Relaxed structures: Fe5Co3Pd2

Films of Fe5Co3Pd2 with (101) faces were cut to different thicknesses. Each has the bulk's composition, and bare surfaces. Indices refer to the conventional cell of the ordered crystal (P4/mmm). The in-plane lattice was held at the bulk's, and all atoms relaxed.

Fe5Co3Pd2 (P4/mmm), spin-polarized, relaxed in r2SCAN:
{"group": "P4/mmm", "cell": {"a": 2.797, "c": 15.841}, "sites": [["Co", "1d", 0.5, 0.5, 0.5], ["Co", "2h", 0.5, 0.5, 0.3179], ["Fe", "1a", 0, 0, 0], ["Fe", "2g", 0, 0, 0.2265], ["Fe", "2g", 0, 0, 0.409], ["Pd", "2h", 0.5, 0.5, 0.1157]]}

The (101) surface of Fe5Co3Pd2 (P4/mmm), 5.4 Å film, spin-polarized, relaxed in PBEsol:
20
Lattice="16.2037 0 0 0 2.7323 0 0 0 17.8966" pbc="T T F"
Fe 9.057 0 6.361
Fe 11.988 0 6.798
Pd 1.867 1.366 6.876
Co 4.472 1.366 7.523
Co 7.61 1.366 7.599
Co 10.322 1.366 7.758
Pd 13.929 1.366 7.878
Fe 16.185 0 7.965
Fe 2.943 0 8.736
Fe 5.962 0 8.723
Fe 8.859 0 9.173
Fe 11.878 0 9.161
Fe 14.84 0 9.932
Pd 0.892 1.366 10.018
Co 4.499 1.366 10.138
Co 7.212 1.366 10.297
Co 10.35 1.366 10.373
Pd 12.954 1.366 11.021
Fe 2.833 0 11.099
Fe 5.765 0 11.535

The (101) surface of Fe5Co3Pd2 (P4/mmm), 5.4 Å film, spin-polarized, relaxed in r2SCAN:
20
Lattice="16.0857 0 0 0 2.7965 0 0 0 17.8966" pbc="T T F"
Fe 8.938 0 6.286
Fe 11.923 0 6.753
Pd 1.895 1.398 6.882
Co 4.502 1.398 7.507
Co 7.503 1.398 7.554
Co 10.233 1.398 7.679
Pd 13.855 1.398 7.844
Fe 0.011 0 7.98
Fe 3.003 0 8.754
Fe 5.933 0 8.787
Fe 8.781 0 9.11
Fe 11.71 0 9.143
Fe 14.702 0 9.916
Pd 0.859 1.398 10.053
Co 4.48 1.398 10.217
Co 7.21 1.398 10.343
Co 10.212 1.398 10.39
Pd 12.819 1.398 11.014
Fe 2.791 0 11.144
Fe 5.776 0 11.611

The (101) surface of Fe5Co3Pd2 (P4/mmm), 8.1 Å film, spin-polarized, relaxed in PBEsol:
30
Lattice="16.2037 0 0 0 2.7323 0 0 0 20.5898" pbc="T T F"
Fe 9.116 0 6.342
Pd 1.724 1.366 6.802
Fe 12.072 0 7.09
Co 4.698 1.366 7.275
Co 7.559 1.366 7.498
Fe 15.949 0 7.839
Co 10.28 1.366 7.856
Fe 3.187 0 8.381
Pd 13.842 1.366 8.44
Fe 5.949 0 8.701
Fe 8.722 0 9.069
Fe 11.657 0 9.397
Pd 1.225 1.366 9.505
Co 4.379 1.366 9.994
Fe 15.282 0 10.295
Co 7.18 1.366 10.295
Co 9.982 1.366 10.596
Pd 13.136 1.366 11.085
Fe 2.704 0 11.193
Fe 5.639 0 11.521
Fe 8.412 0 11.889
Fe 11.174 0 12.209
Pd 0.518 1.366 12.15
Co 4.081 1.366 12.734
Fe 14.616 0 12.75
Co 6.802 1.366 13.091
Co 9.662 1.366 13.315
Fe 2.289 0 13.499
Pd 12.637 1.366 13.788
Fe 5.245 0 14.247

The (101) surface of Fe5Co3Pd2 (P4/mmm), 8.1 Å film, spin-polarized, relaxed in r2SCAN:
30
Lattice="16.0857 0 0 0 2.7965 0 0 0 20.5898" pbc="T T F"
Fe 9.024 0 6.307
Pd 1.698 1.398 6.716
Fe 12.034 0 7.023
Co 4.715 1.398 7.186
Co 7.499 1.398 7.499
Fe 15.868 0 7.847
Co 10.232 1.398 7.798
Fe 3.174 0 8.279
Pd 13.773 1.398 8.42
Fe 5.889 0 8.691
Fe 8.69 0 9.068
Fe 11.594 0 9.331
Pd 1.303 1.398 9.498
Co 4.28 1.398 9.971
Fe 15.171 0 10.295
Co 7.128 1.398 10.295
Co 9.977 1.398 10.619
Pd 12.953 1.398 11.092
Fe 2.662 0 11.259
Fe 5.566 0 11.522
Fe 8.368 0 11.899
Pd 0.483 1.398 12.17
Fe 11.082 0 12.311
Fe 14.474 0 12.743
Co 4.024 1.398 12.792
Co 6.757 1.398 13.091
Co 9.542 1.398 13.404
Fe 2.222 0 13.567
Pd 12.558 1.398 13.873
Fe 5.233 0 14.283

The (101) surface of Fe5Co3Pd2 (P4/mmm), 10.8 Å film, spin-polarized, relaxed in PBEsol:
40
Lattice="16.2037 0 0 0 2.7323 0 0 0 23.283" pbc="T T F"
Fe 9.202 0 6.422
Pd 1.623 1.366 6.717
Fe 12.067 0 7.201
Co 4.779 1.366 7.168
Co 7.553 1.366 7.487
Fe 15.927 0 7.87
Co 10.309 1.366 7.975
Fe 3.197 0 8.175
Pd 13.836 1.366 8.525
Fe 5.912 0 8.67
Fe 8.663 0 9.074
Pd 1.34 1.366 9.435
Fe 11.727 0 9.566
Co 4.265 1.366 9.902
Fe 15.373 0 10.248
Co 7.096 1.366 10.283
Co 9.915 1.366 10.601
Fe 2.675 0 11.214
Pd 13.341 1.366 11.237
Fe 5.515 0 11.457
Fe 8.385 0 11.826
Pd 0.559 1.366 12.046
Fe 11.225 0 12.069
Co 3.985 1.366 12.682
Fe 14.73 0 13.035
Co 6.804 1.366 13
Co 9.635 1.366 13.381
Fe 2.173 0 13.717
Pd 12.56 1.366 13.849
Fe 5.237 0 14.209
Fe 7.988 0 14.613
Pd 0.064 1.366 14.758
Fe 10.703 0 15.108
Co 3.591 1.366 15.308
Fe 14.177 0 15.413
Co 6.347 1.366 15.796
Fe 1.833 0 16.082
Co 9.121 1.366 16.115
Pd 12.277 1.366 16.566
Fe 4.698 0 16.861

The (101) surface of Fe5Co3Pd2 (P4/mmm), 10.8 Å film, spin-polarized, relaxed in r2SCAN:
40
Lattice="16.0857 0 0 0 2.7965 0 0 0 23.283" pbc="T T F"
Fe 9.13 0 6.323
Pd 1.616 1.398 6.637
Fe 12.061 0 7.106
Co 4.758 1.398 7.08
Co 7.538 1.398 7.45
Fe 15.816 0 7.827
Co 10.272 1.398 7.863
Fe 3.182 0 8.105
Pd 13.762 1.398 8.508
Fe 5.895 0 8.602
Fe 8.668 0 9.041
Fe 11.639 0 9.444
Pd 1.338 1.398 9.39
Co 4.251 1.398 9.85
Fe 15.268 0 10.278
Co 7.079 1.398 10.257
Co 9.917 1.398 10.617
Fe 2.677 0 11.12
Pd 13.141 1.398 11.207
Fe 5.482 0 11.445
Fe 8.317 0 11.838
Pd 0.658 1.398 12.076
Fe 11.122 0 12.163
Co 3.882 1.398 12.666
Fe 14.617 0 13.005
Co 6.72 1.398 13.026
Co 9.548 1.398 13.433
Fe 2.16 0 13.839
Pd 12.461 1.398 13.893
Fe 5.131 0 14.242
Fe 7.904 0 14.681
Pd 0.037 1.398 14.775
Fe 10.616 0 15.178
Co 3.527 1.398 15.42
Fe 14.068 0 15.456
Co 6.261 1.398 15.833
Fe 1.738 0 16.177
Co 9.041 1.398 16.203
Pd 12.183 1.398 16.646
Fe 4.669 0 16.96
